Relaxed structures: AgInS2

A uniaxial stress strained AgInS2 along [110]. Positive strain is tensile. The atoms and the rest of the lattice relaxed, so that the only stress is the imposed one.

AgInS2 (I-42d), -0.5% uniaxial strain along [110], relaxed in HSE06 (VASP):
{"group": "Fdd2", "cell": {"a": 8.319, "b": 8.357, "c": 11.389}, "sites": [["Ag", "8a", 0, 0, 0.0004], ["In", "8a", 0, 0, 0.5001], ["S", "16b", 0.0073, 0.2425, 0.6247]]}

AgInS2 (I-42d), -0.5% uniaxial strain along [110], relaxed in PBEsol (GPAW):
{"group": "Fdd2", "cell": {"a": 8.162, "b": 8.202, "c": 11.371}, "sites": [["Ag", "8a", 0, 0, 0.0005], ["In", "8a", 0, 0, 0.5001], ["S", "16b", 0.0022, 0.2475, 0.6247]]}

AgInS2 (I-42d), -0.5% uniaxial strain along [110], relaxed in r2SCAN (VASP):
{"group": "Fdd2", "cell": {"a": 8.291, "b": 8.331, "c": 11.377}, "sites": [["Ag", "8a", 0, 0, 0.0006], ["In", "8a", 0, 0, 0.5001], ["S", "16b", 0.0055, 0.2442, 0.6247]]}

AgInS2 (I-42d), -1% uniaxial strain along [110], relaxed in HSE06 (VASP):
{"group": "Fdd2", "cell": {"a": 8.277, "b": 8.354, "c": 11.438}, "sites": [["Ag", "8a", 0, 0, 0.0007], ["In", "8a", 0, 0, 0.5004], ["S", "16b", 0.0072, 0.2426, 0.6244]]}

AgInS2 (I-42d), -1% uniaxial strain along [110], relaxed in PBEsol (GPAW):
{"group": "Fdd2", "cell": {"a": 8.121, "b": 8.201, "c": 11.415}, "sites": [["Ag", "8a", 0, 0, 0.001], ["In", "8a", 0, 0, 0.5003], ["S", "16b", 0.002, 0.2475, 0.6244]]}

AgInS2 (I-42d), -1% uniaxial strain along [110], relaxed in r2SCAN (VASP):
{"group": "Fdd2", "cell": {"a": 8.249, "b": 8.33, "c": 11.421}, "sites": [["Ag", "8a", 0, 0, 0.0012], ["In", "8a", 0, 0, 0.5001], ["S", "16b", 0.0052, 0.2441, 0.6243]]}

AgInS2 (I-42d), -1.5% uniaxial strain along [110], relaxed in HSE06 (VASP):
{"group": "Fdd2", "cell": {"a": 8.235, "b": 8.351, "c": 11.481}, "sites": [["Ag", "8a", 0, 0, 0.0012], ["In", "8a", 0, 0, 0.5005], ["S", "16b", 0.007, 0.2426, 0.6241]]}

AgInS2 (I-42d), -1.5% uniaxial strain along [110], relaxed in PBEsol (GPAW):
{"group": "Fdd2", "cell": {"a": 8.08, "b": 8.2, "c": 11.459}, "sites": [["Ag", "8a", 0, 0, 0.0015], ["In", "8a", 0, 0, 0.5004], ["S", "16b", 0.0018, 0.2475, 0.624]]}

AgInS2 (I-42d), -1.5% uniaxial strain along [110], relaxed in r2SCAN (VASP):
{"group": "Fdd2", "cell": {"a": 8.207, "b": 8.329, "c": 11.464}, "sites": [["Ag", "8a", 0, 0, 0.0019], ["In", "8a", 0, 0, 0.5001], ["S", "16b", 0.0049, 0.244, 0.624]]}

AgInS2 (I-42d), -1.5% uniaxial strain along [110], other dimensions held, relaxed in HSE06 (VASP):
{"group": "Fdd2", "cell": {"a": 8.235, "b": 8.36, "c": 11.346}, "sites": [["Ag", "8a", 0, 0, 0.0016], ["In", "8a", 0, 0, 0.5003], ["S", "16b", 0.0064, 0.2426, 0.624]]}

AgInS2 (I-42d), -1.5% uniaxial strain along [110], other dimensions held, relaxed in PBEsol (GPAW):
{"group": "Fdd2", "cell": {"a": 8.08, "b": 8.203, "c": 11.327}, "sites": [["Ag", "8a", 0, 0, 0.0016], ["In", "8a", 0, 0, 0.5004], ["S", "16b", 0.0017, 0.2477, 0.624]]}

AgInS2 (I-42d), -1.5% uniaxial strain along [110], other dimensions held, relaxed in r2SCAN (VASP):
{"group": "Fdd2", "cell": {"a": 8.207, "b": 8.332, "c": 11.333}, "sites": [["Ag", "8a", 0, 0, 0.0016], ["In", "8a", 0, 0, 0.5005], ["S", "16b", 0.0049, 0.2445, 0.624]]}
